Relaxed structures: InNbO4

Hydrostatic pressure was applied to InNbO4. The atoms and the lattice relaxed at each pressure.

InNbO4 (P2/c), relaxed in rev-vdW-DF2 (VASP):
{"group": "P2/c", "cell": {"a": 4.893, "b": 5.855, "c": 5.199, "beta": 90.88}, "sites": [["In", "2e", 0, 0.1816, 0.75], ["Nb", "2f", 0.5, 0.3211, 0.25], ["O", "4g", 0.2398, 0.1166, 0.0973], ["O", "4g", 0.2839, 0.3987, 0.5627]]}

InNbO4 (P2/c), at 2 GPa, relaxed in HSE06 (our DFT code):
{"group": "P2/c", "cell": {"a": 4.831, "b": 5.765, "c": 5.123, "beta": 91.1}, "sites": [["In", "2e", 0, 0.1816, 0.75], ["Nb", "2f", 0.5, 0.3223, 0.25], ["O", "4g", 0.2407, 0.1196, 0.099], ["O", "4g", 0.2856, 0.3975, 0.5613]]}

InNbO4 (P2/c), at 2 GPa, relaxed in PBEsol (our DFT code):
{"group": "P2/c", "cell": {"a": 4.836, "b": 5.768, "c": 5.124, "beta": 90.98}, "sites": [["In", "2e", 0, 0.1818, 0.75], ["Nb", "2f", 0.5, 0.3222, 0.25], ["O", "4g", 0.2408, 0.1174, 0.0984], ["O", "4g", 0.2845, 0.3993, 0.5617]]}

InNbO4 (P2/c), at 2 GPa, relaxed in r2SCAN (our DFT code):
{"group": "P2/c", "cell": {"a": 4.846, "b": 5.77, "c": 5.135, "beta": 91.01}, "sites": [["In", "2e", 0, 0.1821, 0.75], ["Nb", "2f", 0.5, 0.3208, 0.25], ["O", "4g", 0.2406, 0.1171, 0.0978], ["O", "4g", 0.2841, 0.3985, 0.5609]]}

InNbO4 (P2/c), at 2 GPa, relaxed in r2SCAN+D3(BJ) (our DFT code):
{"group": "P2/c", "cell": {"a": 4.837, "b": 5.751, "c": 5.122, "beta": 91.0}, "sites": [["In", "2e", 0, 0.1829, 0.75], ["Nb", "2f", 0.5, 0.32, 0.25], ["O", "4g", 0.2408, 0.1159, 0.0973], ["O", "4g", 0.2834, 0.3994, 0.5604]]}

InNbO4 (P2/c), at 4 GPa, relaxed in HSE06 (our DFT code):
{"group": "P2/c", "cell": {"a": 4.819, "b": 5.739, "c": 5.106, "beta": 91.08}, "sites": [["In", "2e", 0, 0.1825, 0.75], ["Nb", "2f", 0.5, 0.3214, 0.25], ["O", "4g", 0.241, 0.118, 0.0984], ["O", "4g", 0.2846, 0.3985, 0.5608]]}

InNbO4 (P2/c), at 4 GPa, relaxed in PBEsol (our DFT code):
{"group": "P2/c", "cell": {"a": 4.825, "b": 5.741, "c": 5.104, "beta": 90.97}, "sites": [["In", "2e", 0, 0.1831, 0.75], ["Nb", "2f", 0.5, 0.3209, 0.25], ["O", "4g", 0.2412, 0.1155, 0.0976], ["O", "4g", 0.2834, 0.4007, 0.5609]]}

InNbO4 (P2/c), at 4 GPa, relaxed in r2SCAN (our DFT code):
{"group": "P2/c", "cell": {"a": 4.835, "b": 5.744, "c": 5.117, "beta": 91.0}, "sites": [["In", "2e", 0, 0.1833, 0.75], ["Nb", "2f", 0.5, 0.3197, 0.25], ["O", "4g", 0.2409, 0.1154, 0.0971], ["O", "4g", 0.2831, 0.3997, 0.5602]]}

InNbO4 (P2/c), at 4 GPa, relaxed in r2SCAN+D3(BJ) (our DFT code):
{"group": "P2/c", "cell": {"a": 4.827, "b": 5.724, "c": 5.104, "beta": 91.0}, "sites": [["In", "2e", 0, 0.1842, 0.75], ["Nb", "2f", 0.5, 0.3188, 0.25], ["O", "4g", 0.2412, 0.1141, 0.0965], ["O", "4g", 0.2823, 0.4007, 0.5595]]}

InNbO4 (P2/c), at 8 GPa, relaxed in HSE06 (our DFT code):
{"group": "P2/c", "cell": {"a": 4.8, "b": 5.688, "c": 5.073, "beta": 91.08}, "sites": [["In", "2e", 0, 0.1847, 0.75], ["Nb", "2f", 0.5, 0.3193, 0.25], ["O", "4g", 0.2415, 0.1147, 0.097], ["O", "4g", 0.2828, 0.4008, 0.5594]]}

InNbO4 (P2/c), at 8 GPa, relaxed in PBEsol (our DFT code):
{"group": "P2/c", "cell": {"a": 4.807, "b": 5.685, "c": 5.065, "beta": 90.95}, "sites": [["In", "2e", 0, 0.1861, 0.75], ["Nb", "2f", 0.5, 0.3179, 0.25], ["O", "4g", 0.242, 0.1114, 0.0957], ["O", "4g", 0.2812, 0.4036, 0.5588]]}

InNbO4 (P2/c), at 8 GPa, relaxed in r2SCAN (our DFT code):
{"group": "P2/c", "cell": {"a": 4.817, "b": 5.69, "c": 5.081, "beta": 91.0}, "sites": [["In", "2e", 0, 0.186, 0.75], ["Nb", "2f", 0.5, 0.3171, 0.25], ["O", "4g", 0.2416, 0.1117, 0.0954], ["O", "4g", 0.2811, 0.4024, 0.5583]]}

InNbO4 (P2/c), at 8 GPa, relaxed in rev-vdW-DF2 (VASP):
{"group": "P2/c", "cell": {"a": 4.852, "b": 5.733, "c": 5.114, "beta": 90.82}, "sites": [["In", "2e", 0, 0.1877, 0.75], ["Nb", "2f", 0.5, 0.315, 0.25], ["O", "4g", 0.2414, 0.1082, 0.0932], ["O", "4g", 0.2794, 0.4047, 0.5587]]}

InNbO4 (P2/c), at 8 GPa, relaxed in r2SCAN+D3(BJ) (our DFT code):
{"group": "P2/c", "cell": {"a": 4.812, "b": 5.668, "c": 5.067, "beta": 91.0}, "sites": [["In", "2e", 0, 0.1872, 0.75], ["Nb", "2f", 0.5, 0.316, 0.25], ["O", "4g", 0.2419, 0.1102, 0.0947], ["O", "4g", 0.2804, 0.4035, 0.5574]]}
